Relaxed structures: ErZrCo2

Biaxial strain was applied to ErZrCo2 in the (110) plane. Positive strain is tensile. The atoms and the rest of the lattice relaxed, so that the only stress is the imposed one.

ErZrCo2 (Fm-3m), spin-polarized, relaxed in HSE06:
{"group": "Fm-3m", "cell": {"a": 6.616}, "sites": [["Co", "8c", 0.25, 0.25, 0.25], ["Er", "4a", 0, 0, 0], ["Zr", "4b", 0, 0, 0.5]]}

ErZrCo2 (Fm-3m), -3% biaxial strain in the (110) plane, spin-polarized, relaxed in PBEsol:
{"group": "Immm", "cell": {"a": 4.373, "b": 4.642, "c": 6.185}, "sites": [["Co", "4j", 0, 0.5, 0.2474], ["Er", "2a", 0, 0, 0], ["Zr", "2c", 0, 0, 0.5]]}

ErZrCo2 (Fm-3m), -3% biaxial strain in the (110) plane, spin-polarized, relaxed in HSE06:
{"group": "Immm", "cell": {"a": 4.537, "b": 4.754, "c": 6.417}, "sites": [["Co", "4j", 0, 0.5, 0.2478], ["Er", "2a", 0, 0, 0], ["Zr", "2c", 0, 0, 0.5]]}

ErZrCo2 (Fm-3m), -1.5% biaxial strain in the (110) plane, spin-polarized, relaxed in PBEsol:
{"group": "Immm", "cell": {"a": 4.441, "b": 4.574, "c": 6.28}, "sites": [["Co", "4j", 0, 0.5, 0.2485], ["Er", "2a", 0, 0, 0], ["Zr", "2c", 0, 0, 0.5]]}

ErZrCo2 (Fm-3m), -1.5% biaxial strain in the (110) plane, spin-polarized, relaxed in HSE06:
{"group": "Immm", "cell": {"a": 4.607, "b": 4.717, "c": 6.516}, "sites": [["Co", "4j", 0, 0.5, 0.2488], ["Er", "2a", 0, 0, 0], ["Zr", "2c", 0, 0, 0.5]]}

ErZrCo2 (Fm-3m), +1.5% biaxial strain in the (110) plane, spin-polarized, relaxed in PBEsol:
{"group": "Immm", "cell": {"a": 4.443, "b": 4.576, "c": 6.472}, "sites": [["Co", "4j", 0, 0.5, 0.248], ["Er", "2a", 0, 0, 0], ["Zr", "2c", 0, 0, 0.5]]}

ErZrCo2 (Fm-3m), +1.5% biaxial strain in the (110) plane, spin-polarized, relaxed in HSE06:
{"group": "Immm", "cell": {"a": 4.64, "b": 4.748, "c": 6.714}, "sites": [["Co", "4j", 0, 0.5, 0.2485], ["Er", "2a", 0, 0, 0], ["Zr", "2c", 0, 0, 0.5]]}

ErZrCo2 (Fm-3m), +3% biaxial strain in the (110) plane, spin-polarized, relaxed in PBEsol:
{"group": "Immm", "cell": {"a": 4.376, "b": 4.644, "c": 6.567}, "sites": [["Co", "4j", 0, 0.5, 0.2458], ["Er", "2a", 0, 0, 0], ["Zr", "2c", 0, 0, 0.5]]}

ErZrCo2 (Fm-3m), +3% biaxial strain in the (110) plane, spin-polarized, relaxed in HSE06:
{"group": "Immm", "cell": {"a": 4.6, "b": 4.818, "c": 6.814}, "sites": [["Co", "4j", 0, 0.5, 0.2468], ["Er", "2a", 0, 0, 0], ["Zr", "2c", 0, 0, 0.5]]}

ErZrCo2 (Fm-3m), +3% biaxial strain in the (110) plane, other dimensions held, spin-polarized, relaxed in PBEsol:
{"group": "Immm", "cell": {"a": 4.508, "b": 4.644, "c": 6.567}, "sites": [["Co", "4j", 0, 0.5, 0.2477], ["Er", "2a", 0, 0, 0], ["Zr", "2c", 0, 0, 0.5]]}

ErZrCo2 (Fm-3m), +3% biaxial strain in the (110) plane, other dimensions held, spin-polarized, relaxed in HSE06:
{"group": "Immm", "cell": {"a": 4.678, "b": 4.818, "c": 6.814}, "sites": [["Co", "4j", 0, 0.5, 0.2479], ["Er", "2a", 0, 0, 0], ["Zr", "2c", 0, 0, 0.5]]}
